Relaxed structures: MgZnSSe

In MgZnSSe, one Zn atom in 8 was replaced by Cu or Sb. All runs used one cell of 32 atoms, in which the atoms and the lattice relaxed.

Cu substituting for Zn in MgZnSSe (Pmm2), 1 in 8, spin-polarized, relaxed in PBE (VASP):
{"group": "Fmm2", "cell": {"a": 16.121, "b": 16.219, "c": 11.383}, "sites": [["Cu", "4a", 0, 0, 0.0165], ["Mg", "16e", 0.1239, 0.1245, 0.7452], ["Mg", "16e", 0.1248, 0.1247, 0.2391], ["S", "8d", 0.1239, 0, 0.6209], ["S", "8d", 0.126, 0, 0.1157], ["S", "16e", 0.1248, 0.2488, 0.6199], ["Se", "8c", 0, 0.1226, 0.8871], ["Se", "8c", 0, 0.1245, 0.3791], ["Se", "16e", 0.2491, 0.125, 0.3807], ["Zn", "4a", 0, 0, 0.5055], ["Zn", "8b", 0.25, 0.25, 0.0058], ["Zn", "8c", 0, 0.2496, 0.5047], ["Zn", "8d", 0.2483, 0, 0.5059]]}

Sb substituting for Zn in MgZnSSe (Pmm2), 1 in 8, spin-polarized, relaxed in PBE (VASP):
{"group": "Fmm2", "cell": {"a": 16.165, "b": 16.484, "c": 11.483}, "sites": [["Mg", "16e", 0.1241, 0.1248, 0.2595], ["Mg", "16e", 0.129, 0.1284, 0.7571], ["S", "8c", 0, 0.119, 0.3843], ["S", "8c", 0, 0.1555, 0.8643], ["S", "16e", 0.2484, 0.1243, 0.3841], ["Sb", "4a", 0, 0, 0.9379], ["Se", "8d", 0.1234, 0, 0.123], ["Se", "8d", 0.1251, 0, 0.6267], ["Se", "16e", 0.1268, 0.2484, 0.1199], ["Zn", "4a", 0, 0, 0.4999], ["Zn", "8b", 0.25, 0.25, 0.4926], ["Zn", "8c", 0, 0.2375, 0.501], ["Zn", "8d", 0.2495, 0, 0.9979]]}
